Cubic BaSnZrNbO6 from first principles

This crystal was built from BaSrZrNbO6 (F-43m) by replacing Sr by Sn.

GPAW relaxed the cell in PBEsol, with GPAW's PBE PAW data sets, plane waves to 800 eV, Gaussian smearing of 0.1 eV. A copy was also relaxed with the machine-learned potential SevenNet-l3i5.

Computing times, on virtual CPUs of a shared server
Method | k-points | One run
PBEsol (GPAW) | 7×7×7 | 2.2 min on 2 CPUs
SevenNet-l3i5 | n/a | under 1 s on 1 CPU
One run is the wall time to compute the 10-atom cell from scratch, at fixed geometry with those k-points, plus any analysis of its bands, orbitals and charges, which differs between methods.

A machine-learned potential finds that this structure, once disturbed, distorts and gains at least 30 meV per atom. The density of states is a broadened average over interpolated bands, and can be 20% or more from the value at the Fermi level itself.

Property | PBEsol | SevenNet-l3i5
Formation energy (eV/atom) | −2.668 | −2.529
Volume per atom (Å³) | 13.76 | 14.57
Density of states at E_F (states/eV per atom) | 0.35 | n/a

It has no band gap in PBEsol.

At 0 K, SevenNet-l3i5 finds it unstable, with imaginary vibration at the zone centre (down to 63i cm⁻¹).

The crystal is cubic (F-43m). Its primitive cell in POSCAR format:
BaSnZrNbO6
1.0
-4.0981 -2.8978 -2.8978
0 -5.7955 0
-4.0981 -2.8978 2.8978
O Sn Zr Nb Ba
6 1 1 1 1
Direct
0.7552 0.2448 0.2448
0.2448 0.7552 0.7552
0.2448 0.7552 0.2448
0.7552 0.2448 0.7552
0.2448 0.2448 0.7552
0.7552 0.7552 0.2448
0.25 0.25 0.25
0.5 0.5 0.5
0 0 0
0.75 0.75 0.75